Crystal record: W2Al3Ge (Amm2)

W2Al3Ge was derived from WGe2 (I4/mmm) by replacing 75% of the Ge by Al in an ordered pattern.

How was it computed?
The geometry is from r2SCAN (our DFT code, 500 eV cutoff) under symmetry constraints. Single-point runs followed with the hybrid HSE06 (our DFT code). Values from PBEsol (our DFT code) and the machine-learned potential PET-OMAD-S follow a separate relaxation.

Computing times, on virtual CPUs of a shared AMD EPYC server
Method | k-points | One run
r2SCAN (our DFT code) | 10×8×10 | 78 s on 1 CPU
r2SCAN (GPAW) | 10×8×10 | not given
PBEsol (our DFT code) | 10×8×10 | 35 s on 1 CPU
TM (VASP) | 10×8×10 | not given
r2SCAN+SOC (our DFT code) | 10×8×10 | 2.6 min on 1 CPU
HSE06 (our DFT code) | 8×7×8 | 75 s on 4 CPUs
PET-OMAD-S | n/a | under 1 s on 1 CPU
One run is the wall time to compute the 6-atom cell from scratch, at fixed geometry with those k-points, plus any analysis of its bands, orbitals and charges, which differs between methods.

A machine-learned potential finds that this structure, once disturbed, distorts and gains at least 29 meV per atom. HSE06 tends to make a metal's bands too wide and its moments too large, so a GGA is often nearer to measurement. The density of states is a broadened average over interpolated bands, and can be 20% or more from the value at the Fermi level itself.

Where are the atoms?
The crystal is orthorhombic (Amm2). Its primitive cell in extended XYZ format, in Å:
6
Lattice="3.2585 3.2585 0 3.253 -3.253 0 -1.6292 -1.6292 -4.276" pbc="T T T"
Al 1.627 -1.627 -1.413
Al 0 0 -2.841
Al 3.256 0.003 -2.893
Ge 1.629 1.629 -1.361
W 0 0 -0.031
W 3.256 0.003 -0.013

What does the calculation predict?
Method | Formation energy (eV/atom) | Volume per atom (Å³) | Density of states within 0.4 eV of E_F (states/eV per atom)
r2SCAN | 0.035 | 15.11 | 0.61
HSE06 | n/a | n/a | 0.48
PBEsol | 0.001 | 15.03 | 0.67
PET-OMAD-S | 0.009 | 14.95 | n/a

It has no band gap in r2SCAN. It has none in HSE06 either. RPA@r2SCAN in the program VASP has no result, as it didn't converge within the allowed steps.

What is known of its stability?
At 0 K, PBEsol finds it unstable, with imaginary vibration at the zone centre (down to 38i cm⁻¹). In r2SCAN it is unstable against its elements.